Tetragonal GaAl4As4P from first principles

GaAl4As4P was built from GaAl4As5 (I-4; itself made from AlAs by substitution) by replacing 20% of the As by P in an ordered pattern.

How was it computed?
The geometry is from PBEsol (VASP, 450 eV cutoff) under symmetry constraints. Single-point runs followed with the hybrid HSE06@PBE (GPAW) and r2SCAN (GPAW). Values from the machine-learned potential SevenNet-l3i5+D3(BJ) follow a separate relaxation.

Computing times, on virtual CPUs of a shared server
Method | k-points | One run
PBEsol (VASP) | 5×5×5 | not given
r2SCAN (GPAW) | 5×5×5 | 1.8 min on 2 CPUs
HSE06@PBE (GPAW) | 3×3×3 | 49 s on 2 CPUs
SevenNet-l3i5+D3(BJ) | n/a | under 1 s on 1 CPU
One run is the wall time to compute the 10-atom cell from scratch, at fixed geometry with those k-points, plus any analysis of its bands, orbitals and charges, which differs between methods.

The HSE06@PBE k-mesh misses a band edge, which was reached by a step of 0.45 eV along the PBEsol bands. The formation energy's elemental references include orthorhombic P.

Where are the atoms?
The crystal is tetragonal, I-4 (No. 82), with a = 8.908 Å, c = 5.635 Å. Its sites are Al 8g (0.098, 0.196, 0.258); Ga 2d (1/2, 0, 1/4); P 2b (0, 0, 1/2); As 8g (0.298, 0.100, 0.000). Al has 3 As at 2.45 to 2.46 and 1 P at 2.38 Å; Ga has 4 As at 2.45 Å.

What does the calculation predict?
Property | Method and value
Band gap (eV) | PBEsol gives 1.33, HSE06@PBE gives 2.10, r2SCAN gives 1.80
Formation energy (eV/atom) | PBEsol gives −0.435, SevenNet-l3i5+D3(BJ) gives −0.449
Volume per atom (Å³) | PBEsol gives 22.36, SevenNet-l3i5+D3(BJ) gives 22.20
Bulk modulus (GPa) | SevenNet-l3i5+D3(BJ) gives 77
Harmonic-mean hole mass (m_e) | PBEsol gives 0.23

In PBEsol the gap is indirect; the valence edge is mainly As p.

What is known of its stability?
At 0 K, SevenNet-l3i5+D3(BJ) finds no imaginary vibration in a supercell of 80 atoms.